Relaxed structures: TiWN2

One point defect at a time was put into TiWN2: N vacancy (next to 4 Ti); Ti-on-W antisite (site 1 of 2). The perfect cell has 32 atoms. Its lattice was held, and the atoms relaxed.

TiWN2 (P3m1), relaxed in r2SCAN:
{"group": "P3m1", "cell": {"a": 3.071, "c": 11.641}, "sites": [["N", "1b", "1/3", "2/3", 0.5047], ["N", "1b", "1/3", "2/3", 0.9786], ["N", "1c", "2/3", "1/3", 0.2393], ["N", "1c", "2/3", "1/3", 0.739], ["Ti", "1b", "1/3", "2/3", 0.8103], ["Ti", "1c", "2/3", "1/3", 0.5695], ["W", "1b", "1/3", "2/3", 0.3351], ["W", "1c", "2/3", "1/3", 0.0737]]}

TiWN2 (P3m1), relaxed in r2SCAN+SOC:
{"group": "P3m1", "cell": {"a": 3.07, "c": 11.646}, "sites": [["N", "1b", "1/3", "2/3", 0.0216], ["N", "1b", "1/3", "2/3", 0.4953], ["N", "1c", "2/3", "1/3", 0.261], ["N", "1c", "2/3", "1/3", 0.7607], ["Ti", "1b", "1/3", "2/3", 0.1898], ["Ti", "1c", "2/3", "1/3", 0.4304], ["W", "1b", "1/3", "2/3", 0.6648], ["W", "1c", "2/3", "1/3", 0.9264]]}

A neutral N vacancy (next to 4 Ti) in TiWN2 (P3m1), 32-atom cell, relaxed in r2SCAN:
{"group": "P3m1", "cell": {"a": 6.142, "c": 11.641}, "sites": [["N", "1a", 0, 0, 0.7641], ["N", "1b", "1/3", "2/3", 0.0115], ["N", "1b", "1/3", "2/3", 0.4932], ["N", "3d", 0.0139, 0.5069, 0.7608], ["N", "3d", 0.3395, 0.1697, 0.0258], ["N", "3d", 0.3529, 0.1765, 0.495], ["N", "3d", 0.5019, 0.0037, 0.2538], ["Ti", "1a", 0, 0, 0.4652], ["Ti", "1b", "1/3", "2/3", 0.1799], ["Ti", "3d", 0.0043, 0.5022, 0.4224], ["Ti", "3d", 0.3119, 0.156, 0.1928], ["W", "1a", 0, 0, 0.9311], ["W", "1b", "1/3", "2/3", 0.6601], ["W", "3d", 0.336, 0.168, 0.6675], ["W", "3d", 0.5058, 0.0117, 0.9266]]}

A neutral N vacancy (next to 4 Ti) in TiWN2 (P3m1), 32-atom cell, relaxed in PBEsol:
{"group": "P3m1", "cell": {"a": 6.098, "c": 11.625}, "sites": [["N", "1b", "1/3", "2/3", 0.7634], ["N", "1c", "2/3", "1/3", 0.0142], ["N", "1c", "2/3", "1/3", 0.495], ["N", "3d", 0.1571, 0.3142, 0.4961], ["N", "3d", 0.1635, 0.327, 0.0253], ["N", "3d", 0.3287, 0.1644, 0.2537], ["N", "3d", 0.3432, 0.1716, 0.7602], ["Ti", "1b", "1/3", "2/3", 0.4621], ["Ti", "1c", "2/3", "1/3", 0.1812], ["Ti", "3d", 0.1769, 0.3537, 0.1925], ["Ti", "3d", 0.3378, 0.1689, 0.4219], ["W", "1b", "1/3", "2/3", 0.9315], ["W", "1c", "2/3", "1/3", 0.6615], ["W", "3d", 0.1658, 0.3316, 0.6672], ["W", "3d", 0.3255, 0.1628, 0.9266]]}

A neutral Ti-on-W antisite (site 1 of 2) in TiWN2 (P3m1), 32-atom cell, relaxed in r2SCAN:
{"group": "P3m1", "cell": {"a": 6.142, "c": 11.641}, "sites": [["N", "1a", 0, 0, 0.0233], ["N", "1a", 0, 0, 0.5006], ["N", "1c", "2/3", "1/3", 0.2592], ["N", "1c", "2/3", "1/3", 0.7598], ["N", "3d", 0.0004, 0.5002, 0.0199], ["N", "3d", 0.1668, 0.3336, 0.261], ["N", "3d", 0.1711, 0.3423, 0.7589], ["N", "3d", 0.5004, 0.0009, 0.4959], ["Ti", "1a", 0, 0, 0.1902], ["Ti", "1a", 0, 0, 0.676], ["Ti", "1c", "2/3", "1/3", 0.4297], ["Ti", "3d", 0.001, 0.5005, 0.1883], ["Ti", "3d", 0.165, 0.33, 0.4321], ["W", "1c", "2/3", "1/3", 0.9249], ["W", "3d", 0.0024, 0.5012, 0.665], ["W", "3d", 0.1657, 0.3314, 0.9243]]}

A neutral Ti-on-W antisite (site 1 of 2) in TiWN2 (P3m1), 32-atom cell, relaxed in PBEsol:
{"group": "P3m1", "cell": {"a": 6.098, "c": 11.625}, "sites": [["N", "1a", 0, 0, 0.022], ["N", "1a", 0, 0, 0.5024], ["N", "1c", "2/3", "1/3", 0.2593], ["N", "1c", "2/3", "1/3", 0.7587], ["N", "3d", 0.1667, 0.3335, 0.261], ["N", "3d", 0.1705, 0.341, 0.7586], ["N", "3d", 0.5001, 0.0002, 0.02], ["N", "3d", 0.5005, 0.001, 0.4981], ["Ti", "1a", 0, 0, 0.1892], ["Ti", "1a", 0, 0, 0.6754], ["Ti", "1c", "2/3", "1/3", 0.4281], ["Ti", "3d", 0.001, 0.5005, 0.1881], ["Ti", "3d", 0.165, 0.33, 0.4305], ["W", "1c", "2/3", "1/3", 0.9247], ["W", "3d", 0.0023, 0.5011, 0.666], ["W", "3d", 0.1663, 0.3326, 0.9244]]}

A neutral Ti-on-W antisite (site 1 of 2) in TiWN2 (P3m1), 32-atom cell, relaxed in r2SCAN+SOC:
{"group": "P3m1", "cell": {"a": 6.14, "c": 11.646}, "sites": [["N", "1a", 0, 0, 0.0238], ["N", "1a", 0, 0, 0.5014], ["N", "1c", "2/3", "1/3", 0.259], ["N", "1c", "2/3", "1/3", 0.7598], ["N", "3d", 0.0005, 0.5003, 0.0196], ["N", "3d", 0.167, 0.3341, 0.2611], ["N", "3d", 0.1718, 0.3435, 0.7589], ["N", "3d", 0.5005, 0.0009, 0.4958], ["Ti", "1a", 0, 0, 0.1909], ["Ti", "1a", 0, 0, 0.6768], ["Ti", "1c", "2/3", "1/3", 0.4293], ["Ti", "3d", 0.0012, 0.5006, 0.1882], ["Ti", "3d", 0.1648, 0.3296, 0.432], ["W", "1c", "2/3", "1/3", 0.9251], ["W", "3d", 0.0019, 0.501, 0.6648], ["W", "3d", 0.1652, 0.3305, 0.9242]]}
